Relaxed structures: ZnSiN2

Films of ZnSiN2 with (11-20) faces were cut to different thicknesses. Each has the bulk's composition, and bare surfaces. Indices refer to the conventional cell of the ordered crystal (P3m1). The in-plane lattice was held at the bulk's, and all atoms relaxed.

The (11-20) surface of ZnSiN2 (P3m1), 4.6 Å film, relaxed in PBE (GPAW):
12
Lattice="5.2656 0 0 0 5.3278 0 0 0 16.076" pbc="T T F"
N 1.753 2.603 6.302
Zn 2.688 4.298 6.576
N 4.654 4.42 6.631
Si 0.188 2.913 6.716
Zn 2.547 1.754 8.038
N 4.72 1.784 8.038
Si 0.044 5.327 8.038
N 1.767 5.291 8.038
Si 0.188 2.913 9.36
N 4.654 4.42 9.445
Zn 2.688 4.298 9.501
N 1.753 2.603 9.774

The (11-20) surface of ZnSiN2 (P3m1), 6.2 Å film, relaxed in PBE (GPAW):
16
Lattice="5.2656 0 0 0 5.3278 0 0 0 17.6141" pbc="T T F"
N 1.741 2.617 6.211
Zn 2.669 4.279 6.607
Si 0.217 2.894 6.776
N 4.628 4.373 6.756
Zn 2.578 1.785 7.891
Si 0.082 0.034 7.988
N 4.731 1.792 7.996
N 1.784 5.315 8.028
Si 0.082 2.698 9.626
N 1.784 2.651 9.586
N 4.731 4.456 9.618
Zn 2.578 4.448 9.723
Si 0.217 0.23 10.838
N 4.628 1.709 10.858
Zn 2.669 1.615 11.007
N 1.741 5.28 11.403

The (11-20) surface of ZnSiN2 (P3m1), 7.7 Å film, relaxed in PBE (GPAW):
20
Lattice="5.2656 0 0 0 5.3278 0 0 0 19.1521" pbc="T T F"
N 1.725 2.591 6.201
Zn 2.664 4.265 6.539
Si 0.215 2.893 6.785
N 4.619 4.362 6.758
Zn 2.572 1.784 7.901
N 1.786 5.319 7.931
Si 0.086 0.009 8.015
N 4.735 1.785 8.065
Si 0.112 2.706 9.576
N 1.804 2.657 9.576
Zn 2.595 4.502 9.576
N 4.761 4.503 9.576
Si 0.086 0.009 11.137
N 4.735 1.785 11.088
N 1.786 5.319 11.221
Zn 2.572 1.784 11.251
Si 0.215 2.893 12.367
N 4.619 4.362 12.394
Zn 2.664 4.265 12.613
N 1.725 2.591 12.951

The (11-20) surface of ZnSiN2 (P3m1), 9.2 Å film, relaxed in PBE (GPAW):
24
Lattice="5.2656 0 0 0 5.3278 0 0 0 20.6901" pbc="T T F"
N 1.706 2.587 6.164
Zn 2.649 4.25 6.541
Si 0.214 2.882 6.799
N 4.603 4.344 6.806
Zn 2.58 1.771 7.847
N 1.781 5.316 7.932
Si 0.085 0.011 8.029
N 4.733 1.773 8.067
N 1.812 2.677 9.484
Si 0.127 2.697 9.592
Zn 2.599 4.503 9.579
N 4.756 4.484 9.635
Si 0.127 0.033 11.098
Zn 2.599 1.839 11.111
N 4.756 1.821 11.055
N 1.812 0.013 11.206
N 4.733 4.437 12.623
Si 0.085 2.675 12.661
N 1.781 2.652 12.758
Zn 2.58 4.435 12.843
Si 0.214 0.218 13.891
N 4.603 1.681 13.884
Zn 2.649 1.586 14.149
N 1.706 5.251 14.526
